Crystal record: BaSn2O3 (Imma)

The starting structure is a calculated one from the Open Quantum Materials Database.

How was it computed?
Our DFT code relaxed the cell in HSE06, with our DFT code's soft PAW datasets, plane waves to 420 eV, Gaussian smearing of 0.02 eV. A copy was also relaxed with r2SCAN (our DFT code) and the machine-learned potential SevenNet-l3i5.

Computing times, on virtual CPUs of a shared AMD EPYC server
Method | k-points | One run
HSE06 (our DFT code) | 5×5×5 | 50 s on 6 CPUs
HSE06 (VASP) | 3×3×3 | not given
r2SCAN (our DFT code) | 5×5×5 | 58 s on 1 CPU
LAK (VASP) | 5×5×5 | not given
DSH (our DFT code) | 3×3×3 | 66 s on 1 CPU
SevenNet-l3i5 | n/a | under 1 s on 1 CPU
One run is the wall time to compute the 12-atom cell from scratch, at fixed geometry with those k-points, plus any analysis of its bands, orbitals and charges, which differs between methods. One run of DSH (our DFT code) leaves out the run for its permittivity. Semilocal runs correct the energies, forces and stresses of HSE06 (VASP) for a coarse k-mesh, and a single run's time leaves them out.

What does the calculation predict?
Property | HSE06 | r2SCAN | SevenNet-l3i5
Band gap (eV) | 1.29 | 0.93 | n/a
Formation energy (eV/atom) | −1.799 | −1.956 | −1.788
Volume per atom (Å³) | 21.61 | 21.51 | 23.00
Harmonic-mean electron mass (m_e) | n/a | 0.278 | n/a
Harmonic-mean hole mass (m_e) | n/a | 0.39 | n/a
Highest TO phonon at Γ (cm⁻¹) | n/a | n/a | 444

In HSE06 the gap is indirect; the conduction edge is mainly Sn p. HLE16 in the program VASP disagrees on the harmonic-mean electron mass, giving 0.465 m_e. The hybrid DSH in our DFT code disagrees on the band gap, giving 1.68 eV.

What is known of its stability?
At 0 K, PBEsol in our DFT code finds it unstable, with imaginary vibration at the zone centre (down to 31i cm⁻¹).

Where are the atoms?
The crystal is orthorhombic (Imma). Its primitive cell in extended XYZ format, in Å:
12
Lattice="-3.1113 4.0437 5.1541 3.1113 -4.0437 5.1541 3.1113 4.0437 -5.1541" pbc="T T T"
O 3.111 2.022 -1.928
O 0 2.022 7.083
O 1.741 4.044 0
O 1.371 0 5.154
O 4.482 0 0
O 1.741 0 0
Sn 3.111 0.009 1.578
Sn 0 4.035 3.576
Sn 3.111 4.035 1.578
Sn 0 0.009 3.576
Ba 0 6.066 0.477
Ba 3.111 -2.022 4.677